Relaxed structures: W2Se3Te

One point defect at a time was put into W2Se3Te: Se vacancy (site 3 of 3); Te vacancy. The perfect cell has 24 atoms. Its lattice was held, and the atoms relaxed.

W2Se3Te (P-1), relaxed in rev-vdW-DF2 (VASP):
{"group": "P-1", "cell": {"a": 3.361, "b": 5.806, "c": 13.801, "alpha": 101.18, "beta": 96.99, "gamma": 90.0}, "sites": [["Se", "2i", 0.0673, 0.7473, 0.1343], ["Se", "2i", 0.1919, 0.8641, 0.3837], ["Se", "2i", 0.3094, 0.6396, 0.619], ["Te", "2i", 0.4413, 0.7594, 0.8829], ["W", "2i", 0.1296, 0.4756, 0.259], ["W", "2i", 0.3707, 0.0322, 0.7417]]}

A neutral Se vacancy (site 3 of 3) in W2Se3Te (P-1), 24-atom cell, relaxed in rev-vdW-DF2 (VASP):
23
Lattice="1.2362 -3.3608 -5.6727 1.2362 3.3608 -5.6727 12.5561 -1.6804 5.4757" pbc="T T T"
Se 3.866 -0.002 -9.181
W 5.091 0 -6.957
Te 3.023 -1.682 -6.401
Te 3.019 1.681 -6.399
Se 6.484 -1.678 -5.636
W 11.184 -1.573 -4.639
W 4.459 -1.681 -4.079
W 4.461 1.68 -4.08
Se 2.632 0.001 -3.507
Se 9.141 -1.678 -3.059
Se 9.141 1.679 -3.059
Se 5.904 -3.361 -2.801
Se 5.905 -0.001 -2.804
Se 12.364 -1.713 -2.389
W 10.562 0.001 -1.79
W 10.553 -3.36 -1.681
W 3.859 -0.001 -1.283
Se 8.562 0 -0.229
Se 5.249 -1.684 0.036
Te 12.096 -3.36 0.547
Te 11.948 0 0.558
W 9.948 -1.786 1.034
Se 11.128 -1.647 3.284

A neutral Te vacancy in W2Se3Te (P-1), 24-atom cell, relaxed in rev-vdW-DF2 (VASP):
23
Lattice="1.2362 -3.3608 -5.6727 1.2362 3.3608 -5.6727 12.5561 -1.6804 5.4757" pbc="T T T"
Se 3.832 0.005 -9.16
W 5.03 0.123 -6.875
Te 2.99 -1.681 -6.376
Se 9.831 -0.001 -5.926
Se 6.401 -1.68 -5.668
W 11.219 -1.683 -4.604
W 4.445 1.68 -4.176
W 4.413 -1.681 -4.06
Se 2.596 -0.006 -3.487
Se 9.167 -1.683 -3.086
Se 9.17 1.683 -3.084
Se 5.813 -3.397 -2.765
Se 5.813 0.036 -2.766
Se 12.448 -1.676 -2.38
W 10.62 -3.36 -1.811
W 10.61 -0.001 -1.813
W 3.794 -0.123 -1.202
Se 8.589 0.001 -0.254
Se 5.309 -1.681 0.088
Te 12.05 -3.361 0.512
Te 12.058 0 0.5
W 9.982 -1.678 1.068
Se 11.211 -1.685 3.292
